Relaxed structures: Sr4Sn4O11

The amount of Pb in Sr4Sn4O11 was varied, by putting it in place of one Sn atom (5-fold site) in cells of 38 and 19 atoms. In each cell the atoms and the lattice relaxed.

Sr4Sn4O11 (Pm), relaxed in PBEsol:
{"group": "Pm", "cell": {"a": 5.779, "b": 7.872, "c": 5.836, "beta": 90.26}, "sites": [["O", "1a", 0.0791, 0, 0.4455], ["O", "1a", 0.4262, 0, 0.9356], ["O", "1b", 0.5938, 0.5, 0.9922], ["O", "2c", 0.226, 0.2913, 0.1779], ["O", "2c", 0.2953, 0.2959, 0.6805], ["O", "2c", 0.7179, 0.2096, 0.2482], ["O", "2c", 0.7929, 0.2168, 0.7507], ["Sn", "2c", 0.0051, 0.2592, 0.4626], ["Sn", "2c", 0.5086, 0.2506, 0.9627], ["Sr", "1a", 0.0003, 0, 0.0011], ["Sr", "1a", 0.5093, 0, 0.4968], ["Sr", "1b", 0.0205, 0.5, 0.9297], ["Sr", "1b", 0.4995, 0.5, 0.425]]}

Sr4Sn4O11 (Pm), relaxed in r2SCAN+rVV10:
{"group": "Pm", "cell": {"a": 5.782, "b": 7.841, "c": 5.804, "beta": 90.31}, "sites": [["O", "1a", 0.0725, 0, 0.4529], ["O", "1a", 0.4335, 0, 0.9393], ["O", "1b", 0.5866, 0.5, 0.9885], ["O", "2c", 0.231, 0.2864, 0.1821], ["O", "2c", 0.2906, 0.293, 0.6846], ["O", "2c", 0.7242, 0.2126, 0.2428], ["O", "2c", 0.7878, 0.2211, 0.745], ["Sn", "2c", 0.0056, 0.261, 0.4623], ["Sn", "2c", 0.5087, 0.2506, 0.9624], ["Sr", "1a", 0.0026, 0, 0.9929], ["Sr", "1a", 0.5075, 0, 0.489], ["Sr", "1b", 0.0178, 0.5, 0.9371], ["Sr", "1b", 0.5037, 0.5, 0.4329]]}

Sr4Sn4O11 (Pm), relaxed in PBE0:
{"group": "Pm", "cell": {"a": 5.778, "b": 7.861, "c": 5.812, "beta": 90.23}, "sites": [["O", "1a", 0.0726, 0, 0.4506], ["O", "1a", 0.435, 0, 0.9395], ["O", "1b", 0.5852, 0.5, 0.988], ["O", "2c", 0.2298, 0.2867, 0.1811], ["O", "2c", 0.2914, 0.2923, 0.6838], ["O", "2c", 0.7232, 0.214, 0.2443], ["O", "2c", 0.7895, 0.2211, 0.7463], ["Sn", "2c", 0.0059, 0.2602, 0.4626], ["Sn", "2c", 0.5089, 0.2506, 0.9624], ["Sr", "1a", 0.0028, 0, 0.9945], ["Sr", "1a", 0.5084, 0, 0.4903], ["Sr", "1b", 0.0175, 0.5, 0.9365], ["Sr", "1b", 0.501, 0.5, 0.4308]]}

Pb substituting for Sn (5-fold site) in Sr4Sn4O11 (Pm), 12.5% Pb, relaxed in HSE06:
38
Lattice="-5.8014 -0.0102 -5.8608 5.8275 0.026 -5.8603 5.7898 -7.9496 0.0108" pbc="T T T"
Sr 5.789 -7.915 -11.611
O 1.401 -2.254 -10.658
O 4.088 -6.384 -10.373
Sr 2.828 -3.904 -9.218
Pb 5.741 -5.667 -8.992
Sn -0.006 -2.126 -9.003
O 0.322 -0.06 -9.04
Sr 3.126 -7.943 -8.757
O 1.7 -5.584 -7.774
O 7.636 -5.608 -7.679
O 1.698 -2.302 -7.65
O 4.699 -1.828 -7.381
O -1.283 -1.726 -7.299
O 4.511 -6.347 -7.206
Sr 0.13 -3.989 -6.283
O 2.56 -0.004 -6.344
Sr 5.924 -3.906 -6.186
Sn 2.948 -5.964 -6.062
Sn 8.78 -5.933 -6.092
Sn -2.849 -2.008 -6.058
Sn 2.968 -1.984 -6.101
O -3.318 -0.031 -6.108
O 3.417 -3.963 -5.964
Sr 0.085 -0.012 -6.03
O -2.372 -3.978 -5.867
O 1.375 -5.694 -4.876
O 7.081 -5.56 -4.79
O 1.275 -2.384 -4.73
O 4.154 -1.67 -4.492
O 4.202 -6.165 -4.314
O -1.558 -1.753 -4.329
Sr 2.916 -3.993 -3.37
O 6.416 -7.892 -3.323
Sn 5.887 -5.967 -3.152
Sr 2.76 -7.905 -3.054
Sn 0.101 -1.83 -3.141
O 1.626 -2.399 -1.884
O 4.707 -6.123 -1.476

Pb substituting for Sn (5-fold site) in Sr4Sn4O11 (Pm), 12.5% Pb, relaxed in PBEsol:
38
Lattice="-5.7963 -0.0113 -5.8666 5.8239 0.0291 -5.8675 5.7826 -7.9403 0.0115" pbc="T T T"
Sr 5.768 -7.91 -11.607
O 1.379 -2.279 -10.678
O 4.065 -6.406 -10.367
Sr 2.822 -3.907 -9.251
O 0.337 -0.044 -9.063
Pb 5.723 -5.653 -9.006
Sn -0.008 -2.112 -9.013
Sr -2.662 0.004 -8.746
O 1.719 -5.567 -7.789
O 7.626 -5.559 -7.701
O 1.706 -2.326 -7.679
O 4.721 -1.791 -7.352
O -1.257 -1.706 -7.286
O 4.526 -6.364 -7.204
O 2.521 0.002 -6.384
Sr 0.142 -3.994 -6.311
Sr 5.938 -3.901 -6.233
Sn 2.945 -5.958 -6.066
Sn 8.769 -5.922 -6.102
Sn -2.845 -2.009 -6.059
Sn 2.964 -1.979 -6.108
O -3.357 -0.032 -6.113
O 3.458 -3.958 -5.959
Sr 0.081 -0.014 -6.005
O -2.325 -3.977 -5.848
O 1.362 -5.652 -4.879
O 7.066 -5.521 -4.808
O 1.258 -2.401 -4.76
O 4.127 -1.649 -4.47
O 4.167 -6.184 -4.299
O -1.597 -1.726 -4.304
O 6.446 -7.882 -3.374
Sr 2.899 -3.989 -3.406
Sn 5.877 -5.955 -3.156
Sn 0.099 -1.831 -3.145
Sr 2.75 -7.899 -3.047
O 1.656 -2.404 -1.9
O 4.716 -6.141 -1.451

Pb substituting for Sn (5-fold site) in Sr4Sn4O11 (Pm), 12.5% Pb, relaxed in r2SCAN:
38
Lattice="-5.8116 -0.0111 -5.8601 5.8426 0.0319 -5.8644 5.7977 -7.9432 0.0118" pbc="T T T"
Sr 5.805 -7.901 -11.622
O 1.404 -2.254 -10.65
O 4.107 -6.373 -10.372
Sr 2.851 -3.906 -9.21
Pb 5.752 -5.632 -8.998
Sn 0.008 -2.106 -9.004
O 0.331 -0.046 -9.037
Sr 3.119 -7.93 -8.764
O 1.712 -5.589 -7.764
O 7.644 -5.601 -7.688
O 1.693 -2.305 -7.654
O 4.694 -1.819 -7.388
O -1.282 -1.744 -7.313
O 4.522 -6.333 -7.219
Sr 0.129 -3.988 -6.276
O 2.566 -0.004 -6.335
Sr 5.934 -3.906 -6.19
Sn 2.953 -5.96 -6.065
Sn 8.795 -5.927 -6.096
Sn -2.854 -2.012 -6.057
Sn 2.974 -1.981 -6.099
O -3.317 -0.036 -6.109
O 3.421 -3.957 -5.972
Sr 0.084 -0.003 -6.026
O -2.378 -3.977 -5.869
O 1.378 -5.695 -4.868
O 7.11 -5.566 -4.803
O 1.293 -2.367 -4.735
O 4.18 -1.681 -4.487
O 4.203 -6.169 -4.333
O -1.56 -1.752 -4.342
Sr 2.929 -3.99 -3.362
O 6.409 -7.868 -3.311
Sn 5.889 -5.923 -3.154
Sr 2.767 -7.896 -3.055
Sn 0.1 -1.822 -3.14
O 1.632 -2.389 -1.872
O 4.695 -6.128 -1.474

Pb substituting for Sn (5-fold site) in Sr4Sn4O11 (Pm), 12.5% Pb, relaxed in r2SCAN+rVV10:
38
Lattice="-5.7907 -0.0085 -5.8328 5.8268 0.0328 -5.8423 5.7805 -7.8994 0.0116" pbc="T T T"
Sr 5.795 -7.849 -11.576
O 1.404 -2.236 -10.596
O 4.108 -6.331 -10.323
Sr 2.86 -3.881 -9.162
Pb 5.738 -5.566 -8.962
Sn 0.017 -2.094 -8.966
O 0.333 -0.038 -8.989
Sr 3.112 -7.879 -8.732
O 1.716 -5.554 -7.727
O 7.623 -5.574 -7.669
O 1.681 -2.295 -7.623
O 4.671 -1.81 -7.362
O -1.274 -1.745 -7.294
O 4.517 -6.287 -7.197
O 2.56 -0.005 -6.301
Sr 0.129 -3.966 -6.244
Sr 5.912 -3.884 -6.16
Sn 8.769 -5.895 -6.071
Sn 2.964 -1.97 -6.07
O -3.304 -0.036 -6.093
Sn 2.947 -5.928 -6.039
Sn -2.843 -2.001 -6.033
Sr 0.086 0.001 -6.006
O 3.412 -3.936 -5.943
O -2.365 -3.956 -5.844
O 1.369 -5.673 -4.842
O 7.096 -5.542 -4.791
O 1.3 -2.353 -4.71
O 4.18 -1.674 -4.467
O 4.192 -6.145 -4.326
O -1.55 -1.735 -4.335
O 6.388 -7.816 -3.287
Sr 2.935 -3.967 -3.336
Sn 5.868 -5.866 -3.143
Sn 0.098 -1.814 -3.127
Sr 2.761 -7.848 -3.043
O 1.622 -2.383 -1.858
O 4.672 -6.1 -1.467

Pb substituting for Sn (5-fold site) in Sr4Sn4O11 (Pm), 12.5% Pb, relaxed in PBE0:
38
Lattice="-5.7995 -0.0099 -5.8574 5.8262 0.0251 -5.8576 5.789 -7.9498 0.0101" pbc="T T T"
Sr 5.788 -7.915 -11.603
O 1.402 -2.252 -10.653
O 4.09 -6.38 -10.368
Sr 2.829 -3.901 -9.213
Pb 5.739 -5.662 -8.987
Sn -0.007 -2.129 -8.998
O 0.317 -0.061 -9.031
Sr 3.131 -7.943 -8.754
O 1.701 -5.579 -7.77
O 7.634 -5.613 -7.677
O 1.7 -2.301 -7.644
O 4.697 -1.832 -7.379
O -1.285 -1.726 -7.295
O 4.511 -6.344 -7.204
Sr 0.13 -3.99 -6.279
O 2.563 -0.005 -6.341
Sr 5.921 -3.905 -6.18
Sn 2.947 -5.965 -6.059
Sn 8.778 -5.935 -6.09
Sn -2.848 -2.008 -6.055
Sn 2.968 -1.985 -6.096
O -3.317 -0.032 -6.105
O 3.415 -3.965 -5.961
Sr 0.088 -0.015 -6.037
O -2.373 -3.979 -5.867
O 1.376 -5.697 -4.872
O 7.08 -5.558 -4.786
O 1.276 -2.387 -4.728
O 4.154 -1.67 -4.491
O 4.202 -6.162 -4.311
O -1.557 -1.755 -4.328
Sr 2.917 -3.996 -3.366
O 6.419 -7.892 -3.323
Sn 5.887 -5.971 -3.15
Sr 2.754 -7.907 -3.055
Sn 0.103 -1.827 -3.14
O 1.626 -2.402 -1.881
O 4.706 -6.118 -1.476

Pb substituting for Sn (5-fold site) in Sr4Sn4O11 (Pm), 25% Pb, relaxed in HSE06:
19
Lattice="-5.8377 -0.073 -0.0021 0.0112 0.0349 -5.8921 -0.0994 -7.9922 0.0466" pbc="T T T"
Sr -5.903 -7.926 -5.802
O -4.59 -5.718 -4.977
O -4.512 -2.407 -4.695
O -1.836 -6.36 -4.437
O -1.524 -1.783 -4.441
Sr -3.002 -4.036 -3.375
O -5.435 -7.936 -3.232
Pb -0.107 -5.665 -3.103
Sn -5.764 -1.854 -3.135
Sr -2.936 -7.893 -2.92
O -4.002 -5.724 -1.886
O -4.294 -2.482 -1.827
O -1.264 -1.896 -1.588
O -1.32 -6.418 -1.335
O -3.338 -0.163 -0.366
Sr -5.775 -4.019 -0.332
Sn -2.947 -6.056 -0.2
Sn -2.888 -2.077 -0.21
O -2.444 -4.005 -0.041

Pb substituting for Sn (5-fold site) in Sr4Sn4O11 (Pm), 25% Pb, relaxed in PBEsol:
19
Lattice="-5.8296 -0.0677 0.0021 0.0154 0.0344 -5.9054 -0.0922 -7.9707 0.0462" pbc="T T T"
Sr -5.9 -7.923 -5.795
O -4.578 -5.672 -4.978
O -4.533 -2.421 -4.737
O -1.828 -6.372 -4.438
O -1.583 -1.743 -4.396
Sr -3.004 -4.026 -3.415
O -5.387 -7.914 -3.264
Pb -0.108 -5.647 -3.124
Sn -5.757 -1.86 -3.134
Sr -2.922 -7.882 -2.901
O -3.994 -5.677 -1.894
O -4.245 -2.494 -1.852
O -1.215 -1.838 -1.523
O -1.298 -6.411 -1.338
Sr -5.744 -4.019 -0.373
O -3.374 -0.145 -0.388
Sn -2.937 -6.037 -0.201
Sn -2.884 -2.064 -0.203
O -2.392 -3.996 -0.017

Pb substituting for Sn (5-fold site) in Sr4Sn4O11 (Pm), 25% Pb, relaxed in r2SCAN:
19
Lattice="-5.8508 -0.0658 0.0011 0.0145 0.0366 -5.8986 -0.0898 -7.9836 0.0491" pbc="T T T"
Sr -5.905 -7.922 -5.812
O -4.586 -5.712 -4.969
O -4.515 -2.394 -4.702
O -1.822 -6.351 -4.438
O -1.532 -1.773 -4.447
Sr -2.991 -4.023 -3.369
O -5.44 -7.922 -3.225
Pb -0.096 -5.643 -3.113
Sn -5.777 -1.857 -3.135
Sr -2.936 -7.892 -2.926
O -4.01 -5.711 -1.882
O -4.293 -2.47 -1.822
O -1.268 -1.885 -1.582
O -1.31 -6.392 -1.336
O -3.342 -0.149 -0.363
Sr -5.786 -4.02 -0.332
Sn -2.945 -6.047 -0.196
Sn -2.896 -2.071 -0.207
O -2.445 -4.002 -0.038

Pb substituting for Sn (5-fold site) in Sr4Sn4O11 (Pm), 25% Pb, relaxed in r2SCAN+rVV10:
19
Lattice="-5.8312 -0.06 0.0042 0.0175 0.0371 -5.8749 -0.0821 -7.9418 0.0499" pbc="T T T"
Sr -5.877 -7.882 -5.79
O -4.561 -5.683 -4.938
O -4.496 -2.375 -4.685
O -1.798 -6.32 -4.419
O -1.53 -1.76 -4.427
Sr -2.965 -3.994 -3.347
O -5.416 -7.874 -3.202
Pb -0.088 -5.597 -3.106
Sn -5.757 -1.849 -3.119
Sr -2.921 -7.853 -2.917
O -3.998 -5.674 -1.872
O -4.271 -2.452 -1.81
O -1.263 -1.873 -1.57
O -1.295 -6.347 -1.336
O -3.332 -0.139 -0.36
Sr -5.765 -4.004 -0.329
Sn -2.928 -6.013 -0.194
Sn -2.887 -2.058 -0.203
O -2.431 -3.984 -0.033

Pb substituting for Sn (5-fold site) in Sr4Sn4O11 (Pm), 25% Pb, relaxed in PBE0:
19
Lattice="-5.8367 -0.0724 -0.002 0.0113 0.0356 -5.8891 -0.0986 -7.99 0.0475" pbc="T T T"
Sr -5.901 -7.922 -5.799
O -4.589 -5.718 -4.972
O -4.51 -2.406 -4.691
O -1.833 -6.357 -4.435
O -1.522 -1.784 -4.44
Sr -2.999 -4.033 -3.371
O -5.434 -7.932 -3.229
Pb -0.106 -5.661 -3.101
Sn -5.762 -1.852 -3.132
Sr -2.935 -7.89 -2.92
O -4.002 -5.723 -1.884
O -4.294 -2.481 -1.824
O -1.265 -1.896 -1.588
O -1.32 -6.415 -1.335
O -3.337 -0.164 -0.365
Sr -5.775 -4.017 -0.329
Sn -2.946 -6.054 -0.199
Sn -2.888 -2.076 -0.21
O -2.445 -4.003 -0.041
